Relaxed structures: InGaPAs

In InGaPAs, one In atom in 9 (next to 1 As and 3 P) was replaced by Si, Zn or Hg. All runs used one cell of 36 atoms, in which the atoms and the lattice relaxed.

Si substituting for In (next to 1 As and 3 P) in InGaPAs (Cm), 1 in 9, relaxed in PBE:
36
Lattice="6.8106 -6.1872 -0.0001 6.8106 6.1872 -0.0001 -4.9533 0 10.5738" pbc="T T T"
P 6.365 -3.935 1.157
P 6.365 -0.19 1.157
P 6.228 4.125 1.262
In 3.814 -4.066 1.658
In 10.511 -2.062 1.69
In 3.814 -0.058 1.658
As 3.142 -2.062 3.225
As 10.029 0.041 3.193
As 3.219 2.021 3.193
In 7.413 -4.104 3.54
In 7.413 -0.021 3.54
In 7.33 4.125 3.558
As 6.705 -2.062 5.022
As -0.112 0.009 5.025
As 6.698 2.054 5.025
Ga 4.246 -2.062 5.469
Ga -2.549 -0.001 5.47
Ga 4.262 2.063 5.469
P 3.627 -4.136 6.646
P 3.627 0.011 6.646
P 3.676 4.125 6.663
Ga 1.262 -4.151 7.098
Ga 1.262 0.027 7.098
Ga 1.284 4.125 7.071
As 7.324 -0.03 8.285
As 0.513 2.092 8.285
As 0.671 -2.062 8.416
Ga 4.839 -4.128 8.73
Ga 4.839 0.003 8.73
Ga 4.941 4.125 8.75
P 4.209 -2.062 9.991
P -2.366 -0.005 9.951
P 4.444 2.068 9.951
Si 1.946 -2.062 10.508
In -4.868 0.023 10.493
In 1.943 2.039 10.493

Zn substituting for In (next to 1 As and 3 P) in InGaPAs (Cm), 1 in 9, relaxed in PBE:
36
Lattice="6.8138 -6.1279 -0.0081 6.8138 6.1279 -0.0081 -4.968 0 10.5996" pbc="T T T"
P 6.326 -3.963 1.195
P 6.326 -0.122 1.195
P 6.259 4.085 1.268
In 3.832 -4.079 1.648
In 10.544 -2.043 1.619
In 3.832 -0.006 1.648
As 3.152 -2.043 3.215
As 9.974 0.009 3.205
As 3.16 2.034 3.214
In 7.353 -4.088 3.503
In 7.353 0.003 3.503
In 7.355 4.085 3.553
As 6.688 -2.043 5.02
As -0.132 0.009 5.046
As 6.682 2.034 5.038
Ga 4.24 -2.043 5.468
Ga 11.052 0.003 5.46
Ga 4.238 2.04 5.468
P 3.627 -4.085 6.671
P 3.627 -0.001 6.671
P 3.646 4.085 6.671
Ga 1.244 -4.049 7.107
Ga 1.244 -0.037 7.107
Ga 1.261 4.085 7.075
As 7.357 -0.001 8.284
As 0.543 2.044 8.292
As 0.626 -2.043 8.425
Ga 4.96 4.085 8.726
Ga 4.887 -4.052 8.753
Ga 4.887 -0.033 8.753
P 4.295 -2.043 9.979
P -2.38 0.001 9.968
P 4.434 2.041 9.959
Zn 1.965 -2.043 10.537
In 1.932 2.005 10.543
In -4.882 0.038 10.552

Hg substituting for In (next to 1 As and 3 P) in InGaPAs (Cm), 1 in 9, relaxed in PBE:
36
Lattice="6.8484 -6.1798 -0.0058 6.8484 6.1798 -0.0058 -4.9896 0 10.6018" pbc="T T T"
P 6.301 -4.11 1.265
P 6.301 -0.01 1.265
P 6.319 4.12 1.285
In 3.802 -4.129 1.678
In 3.802 0.01 1.678
In 3.793 4.12 1.665
As 3.17 -2.06 3.212
As 10 -0.007 3.211
As 3.151 2.067 3.217
In 7.381 -4.126 3.548
In 7.381 0.006 3.548
In 7.404 4.12 3.576
As 6.711 -2.06 5.022
As -0.14 -0.001 5.047
As 6.708 2.061 5.041
Ga 4.262 -2.06 5.462
Ga 11.105 0 5.459
Ga 4.256 2.06 5.465
P 3.656 -4.116 6.666
P 3.656 -0.004 6.666
P 3.646 4.12 6.662
Ga 1.268 -4.102 7.09
Ga 1.268 -0.018 7.09
Ga 1.26 4.12 7.069
As 0.569 -2.06 8.314
As 7.421 0.006 8.277
As 0.573 2.054 8.283
Ga 4.949 -4.108 8.735
Ga 4.949 -0.011 8.735
Ga 4.954 4.12 8.72
P 4.479 -2.06 9.953
P -2.388 0.003 9.966
P 4.46 2.057 9.96
In -4.897 0.012 10.55
In 1.951 2.048 10.544
Hg 2.021 -2.06 10.554
